Computed properties of Nb5Sb (Cmmm)

This crystal was derived from Nb5Sn (Cmmm) by replacing Sn by Sb.

How was it computed?
The geometry is from r2SCAN (500 eV cutoff) under symmetry constraints. Values from the hybrid HSE06, PBEsol and the machine-learned potential PET-MAD-S 1.6 follow a separate relaxation.

Computing times, on virtual CPUs of a shared AMD EPYC server
Method | k-points | One run
r2SCAN | 8×8×11 | 53 s on 1 CPU
PBEsol | 8×8×11 | 35 s on 1 CPU
r2SCAN+SOC | 8×8×11 | 93 s on 2 CPUs
HSE06 | 7×7×9 | 52 s on 6 CPUs
PET-MAD-S 1.6 | n/a | under 1 s on 1 CPU
One run is the wall time to compute the 6-atom cell from scratch, at fixed geometry with those k-points, plus any analysis of its bands, orbitals and charges, which differs between methods.

HSE06 tends to make a metal's bands too wide and its moments too large, so a GGA is often nearer to measurement. The density of states is a broadened average over interpolated bands, and can be 20% or more from the value at the Fermi level itself.

Where are the atoms?
The crystal is orthorhombic (Cmmm). Its primitive cell in POSCAR format:
Nb5Sb
1.0
2.2916 -6.8723 0
2.2916 6.8723 0
0 0 3.5226
Nb Sb
5 1
Direct
0 0 0
0.6722 0.3278 0
0.3278 0.6722 0
0.8381 0.1619 0.5
0.1619 0.8381 0.5
0.5 0.5 0.5

What does the calculation predict?
Property | r2SCAN | HSE06 | PBEsol | PET-MAD-S 1.6
Formation energy (eV/atom) | −0.165 | −0.224 | −0.139 | −0.156
Volume per atom (Å³) | 18.49 | 18.26 | 17.99 | 18.53
Bulk modulus (GPa) | n/a | n/a | n/a | 151
Density of states at E_F (states/eV per atom) | 0.77 | 0.54 | 0.85 | n/a
Highest phonon at Γ (cm⁻¹) | n/a | 256 | 243 | 228

It has no band gap in r2SCAN, and the states at the Fermi level are mainly Nb d. It has none in HSE06 either.

What is known of its stability?
At 0 K, r2SCAN finds almost no stiffness against one strain.